Crystal record: TiNbC2 (P63mc)

TiNbC2 was derived from TiSiC2 (P63mc; itself made from SiC by substitution) by replacing Si by Nb.

Method
We optimised the atoms and lattice with plane-wave LDA in VASP, keeping the symmetry. For comparison we relaxed it with the machine-learned potential PET-OMat-S.

Computing times, on virtual CPUs of a shared server
Method | k-points | One run
LDA (VASP) | 13×13×4 | not given
r2SCAN (GPAW) | 13×13×4 | 4.8 min on 2 CPUs
PET-OMat-S | n/a | under 1 s on 1 CPU
One run is the wall time to compute the 8-atom cell from scratch, at fixed geometry with those k-points, plus any analysis of its bands, orbitals and charges, which differs between methods.

The cell's proportions changed by 38% as it relaxed. A machine-learned potential finds that this structure, once disturbed, distorts and gains at least 482 meV per atom. The density of states is a broadened average over interpolated bands, and can be 20% or more from the value at the Fermi level itself. The formation energy's elemental references include diamond-cubic C.

Structure
data_TiNbC2
_symmetry_space_group_name_H-M 'P63mc'
_symmetry_Int_Tables_number 186
_cell_length_a 3.586
_cell_length_b 3.586
_cell_length_c 8.73
_cell_angle_alpha 90
_cell_angle_beta 90
_cell_angle_gamma 120
loop_
_atom_site_label
_atom_site_fract_x
_atom_site_fract_y
_atom_site_fract_z
C1 0.3333 0.6667 0.2181
C2 0 0 0.4657
Nb1 0 0 0.2252
Ti1 0.3333 0.6667 0.467

Properties
Method | Formation energy (eV/atom) | Volume per atom (Å³) | Density of states at E_F (states/eV per atom)
LDA | −0.227 | 12.15 | 0.48
PET-OMat-S | −0.245 | 12.88 | n/a

It has no band gap in LDA, and the states at the Fermi level are mainly Ti d and Nb d.

Stability
At 0 K, PET-OMat-S finds it unstable against strain.